Relaxed structures: HfMoGe

In HfMoGe, one Hf atom in 9 was replaced by Sc, Zr or W. All runs used one cell of 27 atoms, in which the atoms and the lattice relaxed.

HfMoGe (P31m), relaxed in HSE06:
{"group": "P31m", "cell": {"a": 7.155, "c": 3.459}, "sites": [["Ge", "1a", 0, 0, 0.0002], ["Ge", "2b", "1/3", "2/3", 0.4997], ["Hf", "3c", 0, 0.6144, 0], ["Mo", "3c", 0, 0.2599, 0.5002]]}

Sc substituting for Hf in HfMoGe (P31m), 1 in 9, relaxed in r2SCAN:
27
Lattice="-7.1361 -0.0037 -3.4942 3.5712 6.1782 -3.4942 3.5652 -6.1751 -3.4949" pbc="T T T"
Mo -0.931 -1.598 -8.738
Mo 1.849 0.008 -8.738
Mo -0.924 1.601 -8.717
Hf -2.165 -3.765 -6.99
Hf 1.394 -2.414 -6.987
Hf -2.797 -0.003 -6.984
Ge 0.003 -0.005 -6.985
Hf 4.343 -0.008 -6.99
Hf 1.401 2.42 -6.984
Hf -2.179 3.774 -6.989
Mo 2.644 -4.579 -5.268
Mo -0.945 -1.606 -5.255
Mo 1.863 0.015 -5.255
Ge 0.005 -4.119 -5.243
Ge -3.579 -2.067 -5.242
Ge 3.564 -2.064 -5.243
Mo -5.276 0.009 -5.228
Mo -0.92 1.593 -5.235
Ge -3.562 2.067 -5.243
Ge 3.579 2.066 -5.242
Ge -0.009 4.119 -5.243
Mo 2.63 4.573 -5.228
Ge 3.558 -6.162 -3.496
Sc 1.396 -2.417 -3.496
Hf -2.782 0.001 -3.496
Ge 0.019 -0.034 -3.497
Hf 1.39 2.41 -3.496

Sc substituting for Hf in HfMoGe (P31m), 1 in 9, relaxed in PBEsol:
27
Lattice="-7.0887 -0.0037 -3.4702 3.5475 6.1372 -3.4702 3.5415 -6.134 -3.4708" pbc="T T T"
Mo -0.925 -1.589 -8.678
Mo 1.839 0.007 -8.678
Mo -0.919 1.592 -8.657
Hf -2.144 -3.729 -6.941
Hf 1.393 -2.413 -6.939
Hf -2.79 0 -6.937
Ge 0.004 -0.007 -6.938
Hf 4.301 -0.008 -6.941
Hf 1.395 2.417 -6.937
Hf -2.157 3.736 -6.939
Mo 2.625 -4.547 -5.231
Ge 0.006 -4.09 -5.205
Ge -3.557 -2.053 -5.208
Ge 3.539 -2.05 -5.205
Mo -0.939 -1.596 -5.218
Mo -5.24 0.007 -5.193
Mo 1.852 0.015 -5.218
Mo -0.914 1.584 -5.201
Ge -3.538 2.052 -5.205
Ge 3.556 2.054 -5.208
Ge -0.008 4.09 -5.205
Mo 2.614 4.541 -5.193
Ge 3.534 -6.121 -3.472
Sc 1.39 -2.408 -3.473
Hf -2.779 -0.001 -3.471
Ge 0.018 -0.031 -3.473
Hf 1.39 2.407 -3.471

Sc substituting for Hf in HfMoGe (P31m), 1 in 9, relaxed in HSE06:
27
Lattice="-7.1552 -0.0049 -3.4662 3.5819 6.1942 -3.4662 3.5735 -6.1895 -3.4666" pbc="T T T"
Mo -0.934 -1.602 -8.665
Mo 1.855 0.008 -8.665
Mo -0.929 1.609 -8.65
Hf -2.191 -3.812 -6.936
Hf 1.374 -2.38 -6.927
Hf -2.763 -0.005 -6.929
Ge 0.001 -0.002 -6.926
Hf 4.396 -0.009 -6.936
Hf 1.386 2.39 -6.929
Hf -2.205 3.82 -6.941
Mo 2.647 -4.585 -5.22
Ge 0.004 -4.129 -5.2
Ge -3.587 -2.072 -5.202
Ge 3.574 -2.068 -5.2
Mo -0.949 -1.609 -5.211
Mo -5.289 0.011 -5.183
Mo 1.868 0.017 -5.211
Mo -0.923 1.599 -5.189
Ge -3.57 2.073 -5.202
Ge 3.588 2.071 -5.202
Ge -0.011 4.128 -5.202
Mo 2.635 4.586 -5.183
Ge 3.567 -6.178 -3.466
Sc 1.381 -2.392 -3.468
Hf -2.743 0 -3.471
Ge 0.022 -0.037 -3.465
Hf 1.372 2.376 -3.471

Zr substituting for Hf in HfMoGe (P31m), 1 in 9, relaxed in r2SCAN:
27
Lattice="-7.141 -0.0032 -3.4918 3.5733 6.1827 -3.4918 3.5677 -6.1794 -3.4918" pbc="T T T"
Mo -0.927 -1.605 -8.731
Mo 1.854 0.001 -8.731
Mo -0.925 1.603 -8.723
Hf -2.178 -3.758 -6.985
Hf 1.397 -2.419 -6.989
Hf -2.796 -0.011 -6.981
Ge 0 0.001 -6.985
Hf 4.344 0.007 -6.985
Hf 1.408 2.416 -6.981
Hf -2.171 3.76 -6.976
Mo 2.642 -4.576 -5.246
Ge -0.007 -4.122 -5.245
Ge -3.567 -2.062 -5.23
Ge 3.573 -2.055 -5.245
Mo -0.931 -1.601 -5.243
Mo -5.289 0.003 -5.233
Mo 1.852 0.006 -5.243
Mo -0.928 1.607 -5.238
Ge -3.571 2.056 -5.238
Ge 3.569 2.058 -5.23
Ge 0.005 4.12 -5.238
Mo 2.642 4.582 -5.233
Ge 3.565 -6.175 -3.491
Zr 1.404 -2.432 -3.49
Hf -2.795 -0.002 -3.49
Ge 0 -0.001 -3.494
Hf 1.399 2.42 -3.49

Zr substituting for Hf in HfMoGe (P31m), 1 in 9, relaxed in PBEsol:
27
Lattice="-7.0919 -0.0026 -3.4692 3.5482 6.1405 -3.4692 3.5437 -6.1379 -3.4692" pbc="T T T"
Mo -0.921 -1.594 -8.675
Mo 1.841 0.001 -8.675
Mo -0.92 1.593 -8.668
Hf -2.154 -3.718 -6.939
Hf 1.396 -2.417 -6.943
Hf -2.794 -0.01 -6.936
Ge 0 0 -6.939
Hf 4.297 0.006 -6.939
Hf 1.406 2.415 -6.936
Hf -2.149 3.722 -6.932
Mo 2.624 -4.545 -5.212
Ge -0.005 -4.093 -5.21
Ge -3.544 -2.047 -5.197
Ge 3.548 -2.042 -5.21
Mo -0.925 -1.592 -5.209
Mo -5.252 0.003 -5.2
Mo 1.841 0.005 -5.209
Mo -0.921 1.596 -5.204
Ge -3.546 2.043 -5.204
Ge 3.545 2.046 -5.197
Ge 0.004 4.092 -5.204
Mo 2.624 4.55 -5.2
Ge 3.541 -6.134 -3.469
Zr 1.403 -2.43 -3.468
Hf -2.792 -0.001 -3.467
Ge 0.002 -0.003 -3.472
Hf 1.397 2.417 -3.467

Zr substituting for Hf in HfMoGe (P31m), 1 in 9, relaxed in HSE06:
27
Lattice="-7.1576 -0.0016 -3.4631 3.5802 6.1979 -3.4631 3.5774 -6.1963 -3.4631" pbc="T T T"
Mo -0.93 -1.611 -8.658
Mo 1.86 0 -8.658
Mo -0.929 1.608 -8.652
Hf -2.204 -3.805 -6.928
Hf 1.379 -2.389 -6.931
Hf -2.761 -0.009 -6.925
Ge 0 0.001 -6.926
Hf 4.397 0.006 -6.928
Hf 1.388 2.387 -6.925
Hf -2.197 3.806 -6.921
Mo 2.649 -4.587 -5.199
Ge -0.005 -4.131 -5.199
Ge -3.578 -2.066 -5.192
Ge 3.58 -2.061 -5.199
Mo -0.933 -1.607 -5.197
Mo -5.299 0.002 -5.191
Mo 1.858 0.004 -5.197
Mo -0.931 1.612 -5.194
Ge -3.58 2.062 -5.195
Ge 3.578 2.065 -5.192
Ge 0.004 4.131 -5.195
Mo 2.648 4.591 -5.191
Ge 3.576 -6.194 -3.461
Zr 1.384 -2.398 -3.463
Hf -2.76 -0.002 -3.463
Ge 0.001 -0.001 -3.463
Hf 1.381 2.389 -3.463

W substituting for Hf in HfMoGe (P31m), 1 in 9, relaxed in r2SCAN:
27
Lattice="-7.1081 0.0259 -3.4537 3.5316 6.1688 -3.4537 3.5761 -6.194 -3.4528" pbc="T T T"
Mo -0.94 1.628 -8.675
Mo -0.916 -1.612 -8.622
Mo 1.854 -0.012 -8.622
Hf -2.104 -3.758 -6.889
Hf 1.419 -2.457 -6.895
Hf 4.307 -0.057 -6.889
Ge 0.001 -0.002 -6.91
Hf -2.789 0.057 -6.928
Hf 1.345 2.444 -6.928
Hf -2.149 3.722 -6.926
Ge -3.565 6.175 -6.906
Ge -3.549 -2.049 -5.241
Mo -0.937 1.623 -5.214
Ge 3.549 2.05 -5.241
Ge -3.565 2.057 -5.184
Ge 0.001 4.116 -5.184
Mo 2.634 -4.563 -5.11
Ge 0.057 -4.114 -5.111
Ge 3.534 -2.106 -5.111
Mo -0.857 -1.614 -5.126
Mo 1.826 -0.065 -5.126
Hf -2.832 -0.009 -3.453
Ge -0.055 0.095 -3.455
Hf 1.424 2.448 -3.453
W 1.334 -2.31 -3.436
Mo -0.855 -1.61 -1.793
Mo 1.822 -0.065 -1.793

W substituting for Hf in HfMoGe (P31m), 1 in 9, relaxed in PBEsol:
27
Lattice="-7.0648 0.0223 -3.4274 3.5131 6.1294 -3.4274 3.5521 -6.1525 -3.4283" pbc="T T T"
Mo -0.909 -1.603 -8.558
Mo 1.843 -0.014 -8.558
Mo -0.934 1.617 -8.619
Ge 0 0 -6.857
Hf -2.786 0.057 -6.875
Hf 1.344 2.441 -6.875
Hf -2.132 3.693 -6.883
Ge -3.539 6.13 -6.856
Hf -2.083 -3.719 -6.837
Hf 1.416 -2.453 -6.837
Hf 4.262 -0.055 -6.837
Ge -3.528 -2.029 -5.206
Mo -0.93 1.611 -5.165
Ge 3.521 2.041 -5.206
Mo 2.615 -4.53 -5.069
Ge 0.044 -4.088 -5.072
Ge 3.518 -2.082 -5.072
Mo -0.859 -1.604 -5.095
Mo 1.819 -0.058 -5.095
Ge -3.543 2.049 -5.145
Ge -0.003 4.093 -5.145
W 1.37 -2.374 -3.422
Hf -2.821 -0.001 -3.427
Ge -0.042 0.072 -3.424
Hf 1.411 2.443 -3.427
Mo -0.865 -1.6 -1.772
Mo 1.818 -0.051 -1.772

W substituting for Hf in HfMoGe (P31m), 1 in 9, relaxed in HSE06:
27
Lattice="-7.1177 0.0255 -3.4364 3.5368 6.1769 -3.4364 3.5805 -6.2015 -3.4354" pbc="T T T"
Mo -0.923 -1.617 -8.581
Mo 1.862 -0.009 -8.581
Mo -0.943 1.633 -8.616
Hf -2.124 -3.796 -6.852
Hf 1.401 -2.427 -6.87
Hf 4.349 -0.059 -6.852
Hf -2.755 0.044 -6.897
Ge 0.004 -0.006 -6.875
Hf 1.339 2.408 -6.897
Hf -2.173 3.764 -6.884
Ge -3.575 6.193 -6.867
Ge -3.561 -2.059 -5.215
Mo -0.94 1.628 -5.192
Ge -3.566 2.055 -5.159
Ge 3.564 2.054 -5.215
Ge 0.004 4.116 -5.159
Mo 2.636 -4.565 -5.095
Ge 0.07 -4.118 -5.083
Ge 3.531 -2.12 -5.083
Mo -0.857 -1.62 -5.098
Mo 1.831 -0.068 -5.098
W 1.291 -2.236 -3.412
Hf -2.794 -0.016 -3.433
Ge -0.061 0.105 -3.444
Hf 1.411 2.411 -3.433
Mo -0.851 -1.613 -1.787
Mo 1.822 -0.07 -1.787
